Relaxed structures: HfAgZn14

One point defect at a time was put into HfAgZn14: Ag-on-Zn antisite (next to 12 Zn); Zn vacancy (next to 14 Zn). The perfect cell has 32 atoms. Its lattice was held, and the atoms relaxed.

HfAgZn14 (Amm2), relaxed in r2SCAN+SOC:
{"group": "Amm2", "cell": {"a": 8.437, "b": 6.281, "c": 9.147}, "sites": [["Ag", "2a", 0, 0, 0.5595], ["Hf", "2a", 0, 0, 0.999], ["Zn", "2b", 0.5, 0, 0.017], ["Zn", "2b", 0.5, 0, 0.5849], ["Zn", "4c", 0.2462, 0, 0.7576], ["Zn", "4c", 0.2576, 0, 0.1946], ["Zn", "4d", 0, 0.2056, 0.2772], ["Zn", "4e", 0.5, 0.2114, 0.2986], ["Zn", "8f", 0.2581, 0.2154, 0.4741]]}

A neutral Ag-on-Zn antisite (next to 12 Zn) in HfAgZn14 (Amm2), 32-atom cell, relaxed in r2SCAN:
32
Lattice="0 -6.2854 0 8.4441 0 0 0 0 9.1421" pbc="T T T"
Zn 4.222 0 0.16
Ag 0 -3.143 0.545
Zn 4.222 -3.143 0.779
Zn 2.173 0 1.782
Zn 6.271 0 1.782
Zn 2.073 -3.143 2.34
Zn 6.371 -3.143 2.34
Zn 0 -4.996 2.538
Zn 0 -1.29 2.538
Zn 4.222 -4.966 2.729
Zn 4.222 -1.319 2.729
Zn 2.154 -4.911 4.316
Zn 6.29 -4.911 4.316
Zn 2.154 -1.375 4.316
Zn 6.29 -1.375 4.316
Hf 0 -3.143 4.558
Zn 4.222 -3.143 4.711
Ag 0 0 5.115
Ag 4.222 0 5.35
Zn 2.17 -3.143 6.346
Zn 6.274 -3.143 6.346
Zn 2.039 0 6.945
Zn 6.405 0 6.945
Zn 0 -4.429 7.108
Zn 0 -1.856 7.108
Zn 4.222 -4.461 7.314
Zn 4.222 -1.825 7.314
Zn 2.174 -4.499 8.913
Zn 6.27 -4.499 8.913
Zn 2.174 -1.786 8.913
Zn 6.27 -1.786 8.913
Hf 0 0 9.132

A neutral Ag-on-Zn antisite (next to 12 Zn) in HfAgZn14 (Amm2), 32-atom cell, relaxed in PBEsol:
32
Lattice="0 -6.2458 0 8.4132 0 0 0 0 9.0824" pbc="T T T"
Zn 4.207 0 0.162
Ag 0 -3.123 0.539
Zn 4.207 -3.123 0.765
Zn 2.165 0 1.773
Zn 6.249 0 1.773
Zn 2.06 -3.123 2.322
Zn 6.353 -3.123 2.322
Zn 0 -4.965 2.524
Zn 0 -1.281 2.524
Zn 4.207 -4.925 2.71
Zn 4.207 -1.321 2.71
Zn 2.144 -4.878 4.293
Zn 6.269 -4.878 4.293
Zn 2.144 -1.368 4.293
Zn 6.269 -1.368 4.293
Hf 0 -3.123 4.532
Zn 4.207 -3.123 4.692
Ag 0 0 5.079
Ag 4.207 0 5.295
Zn 2.161 -3.123 6.313
Zn 6.252 -3.123 6.313
Zn 2.032 0 6.892
Zn 6.382 0 6.892
Zn 0 -4.402 7.063
Zn 0 -1.844 7.063
Zn 4.207 -4.445 7.26
Zn 4.207 -1.801 7.26
Zn 2.164 -4.472 8.855
Zn 6.249 -4.472 8.855
Zn 2.164 -1.773 8.855
Zn 6.249 -1.773 8.855
Hf 0 0 9.075

A neutral Ag-on-Zn antisite (next to 12 Zn) in HfAgZn14 (Amm2), 32-atom cell, relaxed in r2SCAN+SOC:
32
Lattice="0 -6.2805 0 8.437 0 0 0 0 9.1472" pbc="T T T"
Zn 4.218 0 0.162
Ag 0 -3.14 0.543
Zn 4.218 -3.14 0.78
Zn 2.169 0 1.782
Zn 6.268 0 1.782
Zn 2.07 -3.14 2.342
Zn 6.367 -3.14 2.342
Zn 0 -4.99 2.54
Zn 0 -1.291 2.54
Zn 4.218 -4.963 2.731
Zn 4.218 -1.317 2.731
Zn 2.152 -4.906 4.319
Zn 6.285 -4.906 4.319
Zn 2.152 -1.374 4.319
Zn 6.285 -1.374 4.319
Hf 0 -3.14 4.562
Zn 4.218 -3.14 4.713
Ag 0 0 5.117
Ag 4.218 0 5.354
Zn 2.169 -3.14 6.349
Zn 6.268 -3.14 6.349
Zn 2.037 0 6.948
Zn 6.4 0 6.948
Zn 0 -4.427 7.112
Zn 0 -1.854 7.112
Zn 4.218 -4.458 7.318
Zn 4.218 -1.822 7.318
Zn 2.173 -4.496 8.918
Zn 6.264 -4.496 8.918
Zn 2.173 -1.784 8.918
Zn 6.264 -1.784 8.918
Hf 0 0 9.138

A neutral Zn vacancy (next to 14 Zn) in HfAgZn14 (Amm2), 32-atom cell, relaxed in r2SCAN:
{"group": "Pmm2", "cell": {"a": 6.285, "b": 8.444, "c": 9.142}, "sites": [["Ag", "1a", 0, 0, 0.5631], ["Ag", "1c", 0.5, 0, 0.0588], ["Hf", "1a", 0, 0, 0.9991], ["Hf", "1c", 0.5, 0, 0.4984], ["Zn", "1b", 0, 0.5, 0.5863], ["Zn", "1d", 0.5, 0.5, 0.0772], ["Zn", "1d", 0.5, 0.5, 0.5168], ["Zn", "2e", 0.203, 0, 0.278], ["Zn", "2e", 0.2962, 0, 0.7791], ["Zn", "2f", 0.2111, 0.5, 0.2942], ["Zn", "2f", 0.2866, 0.5, 0.802], ["Zn", "2g", 0, 0.2486, 0.7628], ["Zn", "2g", 0, 0.2651, 0.1869], ["Zn", "2h", 0.5, 0.2463, 0.2555], ["Zn", "2h", 0.5, 0.2579, 0.6948], ["Zn", "4i", 0.216, 0.2584, 0.4741], ["Zn", "4i", 0.2799, 0.2601, 0.9763]]}

A neutral Zn vacancy (next to 14 Zn) in HfAgZn14 (Amm2), 32-atom cell, relaxed in PBEsol:
{"group": "Pmm2", "cell": {"a": 6.246, "b": 8.413, "c": 9.082}, "sites": [["Ag", "1a", 0, 0, 0.5627], ["Ag", "1c", 0.5, 0, 0.0586], ["Hf", "1a", 0, 0, 0.9996], ["Hf", "1c", 0.5, 0, 0.4992], ["Zn", "1b", 0, 0.5, 0.5843], ["Zn", "1d", 0.5, 0.5, 0.0764], ["Zn", "1d", 0.5, 0.5, 0.5173], ["Zn", "2e", 0.2031, 0, 0.2784], ["Zn", "2e", 0.2962, 0, 0.7795], ["Zn", "2f", 0.2131, 0.5, 0.2937], ["Zn", "2f", 0.2837, 0.5, 0.8019], ["Zn", "2g", 0, 0.2474, 0.7616], ["Zn", "2g", 0, 0.2651, 0.1875], ["Zn", "2h", 0.5, 0.2452, 0.2553], ["Zn", "2h", 0.5, 0.2582, 0.6956], ["Zn", "4i", 0.2162, 0.2581, 0.4742], ["Zn", "4i", 0.2797, 0.2598, 0.9765]]}

A neutral Zn vacancy (next to 14 Zn) in HfAgZn14 (Amm2), 32-atom cell, relaxed in r2SCAN+SOC:
{"group": "Pmm2", "cell": {"a": 6.281, "b": 8.437, "c": 9.147}, "sites": [["Ag", "1a", 0, 0, 0.5631], ["Ag", "1c", 0.5, 0, 0.0587], ["Hf", "1a", 0, 0, 0.9993], ["Hf", "1c", 0.5, 0, 0.4986], ["Zn", "1b", 0, 0.5, 0.5863], ["Zn", "1d", 0.5, 0.5, 0.0772], ["Zn", "1d", 0.5, 0.5, 0.5169], ["Zn", "2e", 0.2032, 0, 0.2781], ["Zn", "2e", 0.296, 0, 0.7792], ["Zn", "2f", 0.2112, 0.5, 0.2942], ["Zn", "2f", 0.2866, 0.5, 0.802], ["Zn", "2g", 0, 0.2485, 0.7627], ["Zn", "2g", 0, 0.2651, 0.1869], ["Zn", "2h", 0.5, 0.2461, 0.2554], ["Zn", "2h", 0.5, 0.2578, 0.6947], ["Zn", "4i", 0.2161, 0.2584, 0.4741], ["Zn", "4i", 0.2797, 0.2601, 0.9763]]}
